Relaxed structures: GeS

In a sheet of GeS, one Ge atom in 16 was replaced by Al or Pb. All runs used one cell of 32 atoms, in which the atoms and the in-plane lattice relaxed.

Al substituting for Ge in a sheet of GeS, 1 in 16, relaxed in PBE:
32
Lattice="-7.3828 8.6317 0 -7.3828 -8.6317 0 0 0 15.6985" pbc="T T F"
Ge -4.614 -0.816 6.523
Ge -8.28 -0.672 6.54
Ge -0.949 -0.672 6.54
Ge -11.997 -0.492 6.521
Ge -4.614 3.7 6.507
Ge -8.345 -4.801 6.604
Ge -8.267 3.831 6.604
S -6.319 -6.203 6.737
S -10.174 -2.181 6.726
S -6.468 2.074 6.701
S -2.76 2.074 6.701
S -10.292 2.429 6.737
S -6.437 6.451 6.726
S -6.285 -2.623 6.754
S -2.944 -2.623 6.754
Al -4.614 -4.568 7.145
S -4.614 -0.185 8.84
S -8.348 -0.028 8.826
S -0.88 -0.028 8.826
S -11.997 0.052 8.871
S -4.614 4.251 8.869
S -8.384 -4.369 8.985
Ge -6.437 1.531 9.032
Ge -2.792 1.531 9.032
S -8.228 4.262 8.985
Ge -6.427 -6.918 9.06
Ge -10.197 -2.708 9.101
Ge -10.184 1.713 9.06
Ge -6.414 5.924 9.101
Ge -6.543 -2.693 9.175
Ge -2.686 -2.693 9.175
S -4.614 -4.31 9.421

Pb substituting for Ge in a sheet of GeS, 1 in 16, relaxed in PBE:
32
Lattice="-7.4152 8.8514 0 -7.4152 -8.8514 0 0 0 15.6985" pbc="T T F"
Pb -4.634 -4.868 6.276
Ge -8.427 -5.071 6.572
Ge -12.05 -0.566 6.565
Ge -8.346 -0.577 6.595
Ge -4.634 -0.596 6.649
Ge -0.923 -0.577 6.595
Ge -8.257 3.781 6.572
Ge -4.634 3.813 6.599
S -6.643 -6.745 6.681
S -10.041 2.106 6.681
S -10.202 -2.203 6.78
S -6.483 -2.243 6.831
S -2.786 -2.243 6.831
S -6.435 2.151 6.822
S -2.834 2.151 6.822
S -6.482 6.648 6.78
S -8.367 -4.465 8.916
S -12.05 0.039 8.89
S -8.333 -0.034 8.944
S -0.936 -0.034 8.944
S -8.317 4.387 8.916
S -4.634 4.425 8.932
Ge -6.51 -7.188 9.044
S -4.634 -4.447 8.951
S -4.634 -0.066 8.996
Ge -10.174 1.663 9.044
Ge -10.193 -2.796 9.124
Ge -6.491 6.055 9.124
Ge -6.499 -2.84 9.176
Ge -2.77 -2.84 9.176
Ge -6.482 1.586 9.175
Ge -2.787 1.586 9.175
